CuFeW2O8 (C2/c)

The starting structure is that of LiCrW2O8 (C2/c), with Cr replaced by Fe, and Li replaced by Cu.

VASP relaxed the atoms and the lattice in PBE+U, with PBE PAW potentials (O, Fe_pv, Cu, W_sv), a 520 eV cutoff, Gaussian smearing of 0.05 eV, U = 5.3 eV on Fe d, U = 6.2 eV on W d and 3×3×5 k-points along the computed cell's own vectors. r2SCAN was run once at that geometry, with no U, from the same starting spins. The spins are collinear and spin–orbit coupling is left out, so no moment has an orbital part. An atom's moment is the part within a sphere round it, so the atoms' moments needn't add up to the cell's. In a test, such moments on V to Ni lay typically 0.2 to 0.4 μB from measured ordered moments. In a test, a search of spin orders like the one below ended with antiparallel spins for three in four known antiferromagnets, and with parallel ones for seven in eight ferromagnets.

Computing times, on virtual CPUs of a shared server
Method | k-points | Work | Runs | Total CPU time
PBE+U (VASP) | 3×3×5 | 1 cell of 24 atoms, relaxed | 6 | 11 h
r2SCAN (VASP) | 3×3×5 | 1 cell of 24 atoms, fixed geometry | 1 | 93 min
A total includes any relaxation, mostly from another method's geometry, and further runs for band edges, spin states, other properties or references, whose cells and meshes can differ.

In a metal, r2SCAN tends to overstate moments. The PBE+U formation energy is against the pure elements, each relaxed by the same method but with no U on Fe or W. It includes the fitted corrections of Wang et al. (2021) that the Materials Project uses: −0.687 eV for each O, −2.256 eV for each Fe and −4.438 eV for each W. In a test on known compounds, such values lay typically 0.05 eV per atom from measured enthalpies, and over 0.18 in one case of ten. It doesn't show whether the crystal is stable against other compounds.

Net spin moment of the 24-atom cell: PBE+U gives 10.00 μB, r2SCAN gives 10.00 μB
Formation energy: PBE+U gives −1.870 eV/atom
Volume: PBE+U gives 11.63 Å³ per atom

In PBE+U the state given has parallel spins, and no gap or one of under 0.1 eV. Its spins started with sizes of 5 μB on Fe, 1 μB on Cu and 0.6 μB on W. The crystal was first relaxed from a start with parallel spins, and two other patterns of signs were then tried at that geometry. The first state is the one given. The nearest other had antiparallel spins that cancel, and lay 2 meV per atom of Cu or Fe above it. So small a difference leaves the true order open. The relaxation kept the symmetry of the atoms and their starting spins. Any distortions of under 0.02 Å were then averaged out.

The crystal is monoclinic (C2/c). Its 24-atom cell in POSCAR format:
CuFeW2O8
1.0
4.7527 -5.8163 -0.0645
4.7527 5.8163 -0.0645
-0.1503 0 5.0486
O Fe Cu W
16 2 2 4
Direct
0.4093 0.2992 0.4265
0.7008 0.5907 0.0735
0.5907 0.7008 0.5735
0.2992 0.4093 0.9265
0.5576 0.1908 0.8951
0.8092 0.4424 0.6049
0.4424 0.8092 0.1049
0.1908 0.5576 0.3951
0.9143 0.8063 0.4455
0.1937 0.0857 0.0545
0.0857 0.1937 0.5545
0.8063 0.9143 0.9455
0.071 0.6982 0.9159
0.3018 0.929 0.5841
0.929 0.3018 0.0841
0.6982 0.071 0.4159
0.6692 0.3308 0.25
0.3308 0.6692 0.75
0.8303 0.1697 0.75
0.1697 0.8303 0.25
0.3298 0.1612 0.7408
0.8388 0.6702 0.7592
0.6702 0.8388 0.2592
0.1612 0.3298 0.2408

Spin moments in μB, in the same order of atoms:
PBE+U: 0.03 0.03 0.03 0.03 0.04 0.04 0.04 0.04 0.04 0.04 0.04 0.04 0.08 0.08 0.08 0.08 3.80 3.80 0.60 0.60 0.04 0.04 0.04 0.04
r2SCAN: 0.06 0.06 0.06 0.06 0.07 0.07 0.07 0.07 0.04 0.04 0.04 0.04 0.09 0.09 0.09 0.09 3.91 3.91 0.49 0.49 −0.01 −0.01 −0.01 −0.01